Relaxed structures: InAlN2

Hydrostatic pressure was applied to InAlN2. The atoms and the lattice relaxed at each pressure.

InAlN2 (R-3m), relaxed in PBEsol+D3(BJ) (GPAW):
{"group": "R-3m", "cell": {"a": 3.055, "c": 15.164}, "sites": [["Al", "3a", 0, 0, 0], ["In", "3b", 0, 0, 0.5], ["N", "6c", 0, 0, 0.2609]]}

InAlN2 (R-3m), at 3 GPa, relaxed in r2SCAN (VASP):
{"group": "R-3m", "cell": {"a": 3.062, "c": 15.224}, "sites": [["Al", "3a", 0, 0, 0], ["In", "3b", 0, 0, 0.5], ["N", "6c", 0, 0, 0.2612]]}

InAlN2 (R-3m), at 3 GPa, relaxed in PBEsol (VASP):
{"group": "R-3m", "cell": {"a": 3.061, "c": 15.205}, "sites": [["Al", "3a", 0, 0, 0], ["In", "3b", 0, 0, 0.5], ["N", "6c", 0, 0, 0.2612]]}

InAlN2 (R-3m), at 3 GPa, relaxed in PBEsol+D3(BJ) (GPAW):
{"group": "R-3m", "cell": {"a": 3.042, "c": 15.102}, "sites": [["Al", "3a", 0, 0, 0], ["In", "3b", 0, 0, 0.5], ["N", "6c", 0, 0, 0.2609]]}

InAlN2 (R-3m), at 6 GPa, relaxed in r2SCAN (VASP):
{"group": "R-3m", "cell": {"a": 3.05, "c": 15.164}, "sites": [["Al", "3a", 0, 0, 0], ["In", "3b", 0, 0, 0.5], ["N", "6c", 0, 0, 0.2612]]}

InAlN2 (R-3m), at 6 GPa, relaxed in PBEsol (VASP):
{"group": "R-3m", "cell": {"a": 3.048, "c": 15.142}, "sites": [["Al", "3a", 0, 0, 0], ["In", "3b", 0, 0, 0.5], ["N", "6c", 0, 0, 0.2612]]}

InAlN2 (R-3m), at 6 GPa, relaxed in PBEsol+D3(BJ) (GPAW):
{"group": "R-3m", "cell": {"a": 3.029, "c": 15.043}, "sites": [["Al", "3a", 0, 0, 0], ["In", "3b", 0, 0, 0.5], ["N", "6c", 0, 0, 0.2609]]}

InAlN2 (R-3m), at 12 GPa, relaxed in r2SCAN (VASP):
{"group": "R-3m", "cell": {"a": 3.026, "c": 15.053}, "sites": [["Al", "3a", 0, 0, 0], ["In", "3b", 0, 0, 0.5], ["N", "6c", 0, 0, 0.2613]]}

InAlN2 (R-3m), at 12 GPa, relaxed in PBEsol (VASP):
{"group": "R-3m", "cell": {"a": 3.024, "c": 15.028}, "sites": [["Al", "3a", 0, 0, 0], ["In", "3b", 0, 0, 0.5], ["N", "6c", 0, 0, 0.2613]]}

InAlN2 (R-3m), at 12 GPa, relaxed in PBEsol+D3(BJ) (GPAW):
{"group": "R-3m", "cell": {"a": 3.006, "c": 14.935}, "sites": [["Al", "3a", 0, 0, 0], ["In", "3b", 0, 0, 0.5], ["N", "6c", 0, 0, 0.261]]}
